Relaxed structures: LiSr2AsO

In LiSr2AsO, every Li atom was replaced by Na or K. Each began in the structure of LiSr2AsO, and the atoms and the lattice relaxed within its symmetry.

LiSr2AsO (P4/mmm), relaxed in PBEsol (Quantum ESPRESSO):
{"group": "P4/mmm", "cell": {"a": 4.974, "c": 4.158}, "sites": [["As", "1c", 0.5, 0.5, 0], ["Li", "1a", 0, 0, 0], ["O", "1b", 0, 0, 0.5], ["Sr", "2e", 0, 0.5, 0.5]]}

LiSr2AsO (P4/mmm), relaxed in LDA (GPAW):
{"group": "P4/mmm", "cell": {"a": 4.932, "c": 4.117}, "sites": [["As", "1c", 0.5, 0.5, 0], ["Li", "1a", 0, 0, 0], ["O", "1b", 0, 0, 0.5], ["Sr", "2e", 0, 0.5, 0.5]]}

LiSr2AsO (P4/mmm), relaxed in r2SCAN+rVV10 (VASP):
{"group": "P4/mmm", "cell": {"a": 5.011, "c": 4.185}, "sites": [["As", "1c", 0.5, 0.5, 0], ["Li", "1a", 0, 0, 0], ["O", "1b", 0, 0, 0.5], ["Sr", "2e", 0, 0.5, 0.5]]}

LiSr2AsO (P4/mmm), relaxed in rMS-RPBEl (VASP):
{"group": "P4/mmm", "cell": {"a": 5.089, "c": 4.254}, "sites": [["As", "1c", 0.5, 0.5, 0], ["Li", "1a", 0, 0, 0], ["O", "1b", 0, 0, 0.5], ["Sr", "2e", 0, 0.5, 0.5]]}

LiSr2AsO (P4/mmm), relaxed in HSE12s (VASP):
{"group": "P4/mmm", "cell": {"a": 5.006, "c": 4.181}, "sites": [["As", "1c", 0.5, 0.5, 0], ["Li", "1a", 0, 0, 0], ["O", "1b", 0, 0, 0.5], ["Sr", "2e", 0, 0.5, 0.5]]}

LiSr2AsO (P4/mmm), relaxed in WC (SIESTA):
{"group": "P4/mmm", "cell": {"a": 4.995, "c": 4.18}, "sites": [["As", "1c", 0.5, 0.5, 0], ["Li", "1a", 0, 0, 0], ["O", "1b", 0, 0, 0.5], ["Sr", "2e", 0, 0.5, 0.5]]}

NaSr2AsO (P4/mmm), relaxed in PBEsol (Quantum ESPRESSO):
{"group": "P4/mmm", "cell": {"a": 4.948, "c": 4.531}, "sites": [["As", "1c", 0.5, 0.5, 0], ["Na", "1a", 0, 0, 0], ["O", "1b", 0, 0, 0.5], ["Sr", "2e", 0, 0.5, 0.5]]}

NaSr2AsO (P4/mmm), relaxed in r2SCAN (VASP):
{"group": "P4/mmm", "cell": {"a": 4.999, "c": 4.553}, "sites": [["As", "1c", 0.5, 0.5, 0], ["Na", "1a", 0, 0, 0], ["O", "1b", 0, 0, 0.5], ["Sr", "2e", 0, 0.5, 0.5]]}

NaSr2AsO (P4/mmm), relaxed in LDA (GPAW):
{"group": "P4/mmm", "cell": {"a": 4.903, "c": 4.469}, "sites": [["As", "1c", 0.5, 0.5, 0], ["Na", "1a", 0, 0, 0], ["O", "1b", 0, 0, 0.5], ["Sr", "2e", 0, 0.5, 0.5]]}

NaSr2AsO (P4/mmm), relaxed in r2SCAN+rVV10 (VASP):
{"group": "P4/mmm", "cell": {"a": 4.982, "c": 4.533}, "sites": [["As", "1c", 0.5, 0.5, 0], ["Na", "1a", 0, 0, 0], ["O", "1b", 0, 0, 0.5], ["Sr", "2e", 0, 0.5, 0.5]]}

NaSr2AsO (P4/mmm), relaxed in rMS-RPBEl (VASP):
{"group": "P4/mmm", "cell": {"a": 5.062, "c": 4.632}, "sites": [["As", "1c", 0.5, 0.5, 0], ["Na", "1a", 0, 0, 0], ["O", "1b", 0, 0, 0.5], ["Sr", "2e", 0, 0.5, 0.5]]}

NaSr2AsO (P4/mmm), relaxed in HSE12s (VASP):
{"group": "P4/mmm", "cell": {"a": 4.98, "c": 4.547}, "sites": [["As", "1c", 0.5, 0.5, 0], ["Na", "1a", 0, 0, 0], ["O", "1b", 0, 0, 0.5], ["Sr", "2e", 0, 0.5, 0.5]]}

NaSr2AsO (P4/mmm), relaxed in WC (SIESTA):
{"group": "P4/mmm", "cell": {"a": 4.971, "c": 4.543}, "sites": [["As", "1c", 0.5, 0.5, 0], ["Na", "1a", 0, 0, 0], ["O", "1b", 0, 0, 0.5], ["Sr", "2e", 0, 0.5, 0.5]]}

KSr2AsO (P4/mmm), unstable to distortion according to a learned potential, relaxed in PBEsol (Quantum ESPRESSO):
{"group": "P4/mmm", "cell": {"a": 4.977, "c": 4.93}, "sites": [["As", "1c", 0.5, 0.5, 0], ["K", "1a", 0, 0, 0], ["O", "1b", 0, 0, 0.5], ["Sr", "2e", 0, 0.5, 0.5]]}

KSr2AsO (P4/mmm), unstable to distortion according to a learned potential, relaxed in r2SCAN (VASP):
{"group": "P4/mmm", "cell": {"a": 5.032, "c": 4.973}, "sites": [["As", "1c", 0.5, 0.5, 0], ["K", "1a", 0, 0, 0], ["O", "1b", 0, 0, 0.5], ["Sr", "2e", 0, 0.5, 0.5]]}

KSr2AsO (P4/mmm), unstable to distortion according to a learned potential, relaxed in LDA (GPAW):
{"group": "P4/mmm", "cell": {"a": 4.925, "c": 4.865}, "sites": [["As", "1c", 0.5, 0.5, 0], ["K", "1a", 0, 0, 0], ["O", "1b", 0, 0, 0.5], ["Sr", "2e", 0, 0.5, 0.5]]}

KSr2AsO (P4/mmm), unstable to distortion according to a learned potential, relaxed in r2SCAN+rVV10 (VASP):
{"group": "P4/mmm", "cell": {"a": 5.012, "c": 4.952}, "sites": [["As", "1c", 0.5, 0.5, 0], ["K", "1a", 0, 0, 0], ["O", "1b", 0, 0, 0.5], ["Sr", "2e", 0, 0.5, 0.5]]}

KSr2AsO (P4/mmm), unstable to distortion according to a learned potential, relaxed in rMS-RPBEl (VASP):
{"group": "P4/mmm", "cell": {"a": 5.108, "c": 5.066}, "sites": [["As", "1c", 0.5, 0.5, 0], ["K", "1a", 0, 0, 0], ["O", "1b", 0, 0, 0.5], ["Sr", "2e", 0, 0.5, 0.5]]}

KSr2AsO (P4/mmm), unstable to distortion according to a learned potential, relaxed in HSE12s (VASP):
{"group": "P4/mmm", "cell": {"a": 5.015, "c": 4.965}, "sites": [["As", "1c", 0.5, 0.5, 0], ["K", "1a", 0, 0, 0], ["O", "1b", 0, 0, 0.5], ["Sr", "2e", 0, 0.5, 0.5]]}

KSr2AsO (P4/mmm), unstable to distortion according to a learned potential, relaxed in WC (SIESTA):
{"group": "P4/mmm", "cell": {"a": 4.998, "c": 4.932}, "sites": [["As", "1c", 0.5, 0.5, 0], ["K", "1a", 0, 0, 0], ["O", "1b", 0, 0, 0.5], ["Sr", "2e", 0, 0.5, 0.5]]}
